Crystal record: RbNaAg2Te2 (P-3m1)

The starting structure is a calculated one from the Alexandria database (agm004753216).

Method
VASP relaxed the cell in HSE06, with PBE PAW potentials (Na_pv, Rb_sv, Ag, Te_GW), a 520 eV cutoff, Gaussian smearing of 0.02 eV, 25% exact exchange screened at 0.2 1/Å, and energies, forces and stresses corrected to twice the k-points along each axis by r2SCAN's change. A copy was also relaxed with r2SCAN (VASP) and the machine-learned potential MACE-MPA-0.

Computing times, on virtual CPUs of a shared Intel Xeon server
Method | k-points | One run
HSE06 (VASP) | 4×4×2 | not given
r2SCAN (VASP) | 7×7×3 | not given
SCAN (GPAW) | 7×7×3 | 2.6 min on 2 CPUs
B1WC (VASP) | 4×4×2 | not given
MACE-MPA-0 | n/a | under 1 s on 1 CPU
One run is the wall time to compute the 6-atom cell from scratch, at fixed geometry with those k-points, plus any analysis of its bands, orbitals and charges, which differs between methods. Semilocal runs correct the energies, forces and stresses of HSE06 (VASP) and B1WC (VASP) for a coarse k-mesh, and a single run's time leaves them out.

Spin-orbit coupling is left out of the properties listed below, though the crystal holds Te. The HSE06 k-mesh is coarse, which can put its gap about 0.05 eV off.

Properties
Band gap (eV): HSE06 gives 1.27, r2SCAN gives 0.93
Formation energy (eV/atom): HSE06 gives −0.721, r2SCAN gives −0.715, MACE-MPA-0 gives −0.628
Volume per atom (Å³): HSE06 gives 30.34, r2SCAN gives 29.83, MACE-MPA-0 gives 30.48
Bulk modulus (GPa): MACE-MPA-0 gives 24

In HSE06 the gap is direct; the valence edge is mainly Te p and Ag d; the conduction edge is mainly Te s and Ag s. All-electron PBEsol in the program FLEUR disagrees on the band gap, giving 0.34 eV. PBEsol in the program VASP disagrees on the band gap, giving 0.45 eV.

Stability
At 0 K, PBEsol in the program VASP finds no imaginary vibration at the zone centre.

Structure
data_RbNaAg2Te2
_symmetry_space_group_name_H-M 'P-3m1'
_symmetry_Int_Tables_number 164
_cell_length_a 4.807
_cell_length_b 4.807
_cell_length_c 9.095
_cell_angle_alpha 90
_cell_angle_beta 90
_cell_angle_gamma 120
loop_
_atom_site_label
_atom_site_fract_x
_atom_site_fract_y
_atom_site_fract_z
Na1 0 0 0.5
Rb1 0 0 0
Ag1 0.3333 0.6667 0.3136
Te1 0.6667 0.3333 0.2819